Relaxed structures: CoSi

In CoSi, every Co atom was replaced by Ni, Pd or Ir. Each began in the structure of CoSi, and the atoms and the lattice relaxed within its symmetry.

PdSi (P213), held on the lattice of CoSi, relaxed in PBEsol (VASP):
{"group": "P2_13", "cell": {"a": 4.386}, "sites": [["Pd", "4a", 0.1556, 0.1556, 0.1556], ["Si", "4a", 0.1523, 0.3477, 0.6523]]}
